Crystal record: CsK3Li2La2Cl12 (P-4m2)

CsK3Li2La2Cl12 was built from Cs2LiLaI6 (Fm-3m; itself made from Cs2LiNdCl6 by substitution) by replacing I by Cl, then replacing 75% of the Cs by K in an ordered pattern.

Method
Structure relaxed by PBE in the program VASP. Relaxed separately: the machine-learned potential PET-OMat-S.

Computing times, on virtual CPUs of a shared server
Method | k-points | One run
PBE (VASP) | 3×3×2 | not given
HSE06@PBE (GPAW) | 2×2×1 | 5.3 min on 6 CPUs
PET-OMat-S | n/a | under 1 s on 1 CPU
One run is the wall time to compute the 20-atom cell from scratch, at fixed geometry with those k-points, plus any analysis of its bands, orbitals and charges, which differs between methods.

A machine-learned potential finds that this structure, once disturbed, distorts and gains at least 22 meV per atom. A review of the runs doubts the band gap from HSE06@PBE (GPAW), as the result may have an error that comes from the set-up or the analysis.

Structure
{"space_group": "P-4m2 (No. 115)", "abc_angstrom": [7.562, 7.562, 10.686], "angles": [90, 90, 90], "sites": [["Li", "2g", 0.5, 0, 0.2477], ["Cl", "2g", 0.5, 0, 0.0092], ["Cl", "2g", 0.5, 0, 0.492], ["Cl", "8l", 0.2604, 0.2435, 0.2461], ["K", "1c", 0.5, 0.5, 0.5], ["K", "1a", 0, 0, 0], ["K", "1b", 0.5, 0.5, 0], ["Cs", "1d", 0, 0, 0.5], ["La", "2g", 0, 0.5, 0.2484]]}

Li has 6 Cl at 2.55 to 2.61 Å; La has 6 Cl at 2.75 to 2.77 Å.

Properties
Method | Band gap (eV) | Formation energy (eV/atom) | Volume per atom (Å³)
PBE | 4.61 | −2.122 | 30.56
PET-OMat-S | n/a | −2.266 | 30.59

In PBE the gap is direct in this ordered cell; the valence edge is mainly Cl p; the conduction edge is mainly La f. PBE in the program GPAW has no result, as it didn't converge within the allowed steps.

Stability
At 0 K, PET-OMat-S finds it unstable, with imaginary vibration at the zone centre (down to 54i cm⁻¹).